Relaxed structures: LuRu3C

One point defect at a time was put into strained LuRu3C: Lu-on-Ru antisite (site 1 of 2); C interstitial. The perfect cell has 30 atoms. Its lattice was held, and the atoms relaxed.

LuRu3C (Cmmm), under +2.4% of biaxial strain in the (110) plane (on the ordered crystal's own axes), relaxed in PBEsol:
{"group": "Cmmm", "cell": {"a": 5.678, "b": 5.912, "c": 4.181}, "sites": [["C", "2c", 0, 0.5, 0.5], ["Lu", "2a", 0, 0, 0], ["Ru", "2b", 0, 0.5, 0], ["Ru", "4f", 0.25, 0.25, 0.5]]}

A neutral Lu-on-Ru antisite (site 1 of 2) in LuRu3C (Cmmm), under +2.4% of biaxial strain in the (110) plane (on the ordered crystal's own axes), 30-atom cell, relaxed in PBEsol:
{"group": "C2/m", "cell": {"a": 11.825, "b": 8.361, "c": 9.015, "beta": 109.14}, "sites": [["C", "2a", 0, 0, 0], ["C", "2b", 0, 0.5, 0], ["C", "4i", 0.1663, 0.5, 0.6667], ["C", "4i", 0.1803, 0, 0.6792], ["Lu", "2c", 0, 0, 0.5], ["Lu", "4e", 0.25, 0.25, 0], ["Lu", "8j", 0.086, 0.2608, 0.3271], ["Ru", "2d", 0, 0.5, 0.5], ["Ru", "4g", 0, 0.2484, 0], ["Ru", "4i", 0.0848, 0.5, 0.8338], ["Ru", "4i", 0.0882, 0, 0.8361], ["Ru", "4i", 0.1637, 0.5, 0.1629], ["Ru", "4i", 0.1647, 0, 0.1687], ["Ru", "4i", 0.2459, 0.5, 0.4971], ["Ru", "8j", 0.1708, 0.2503, 0.6701]]}

A neutral C interstitial in LuRu3C (Cmmm), under +2.4% of biaxial strain in the (110) plane (on the ordered crystal's own axes), 30-atom cell, relaxed in PBEsol:
{"group": "C2/m", "cell": {"a": 11.825, "b": 8.361, "c": 9.015, "beta": 109.14}, "sites": [["C", "2a", 0, 0, 0], ["C", "4i", 0.0825, 0.5, 0.3344], ["C", "4i", 0.0863, 0, 0.3409], ["C", "4i", 0.2473, 0.5, 0.0015], ["Lu", "4g", 0, 0.2766, 0], ["Lu", "8j", 0.1659, 0.2499, 0.6641], ["Ru", "2c", 0, 0, 0.5], ["Ru", "2d", 0, 0.5, 0.5], ["Ru", "4e", 0.25, 0.25, 0], ["Ru", "4i", 0.0796, 0, 0.8366], ["Ru", "4i", 0.0865, 0.5, 0.8303], ["Ru", "4i", 0.1612, 0, 0.1614], ["Ru", "4i", 0.1713, 0.5, 0.1716], ["Ru", "4i", 0.249, 0.5, 0.5026], ["Ru", "8j", 0.0835, 0.2511, 0.334]]}
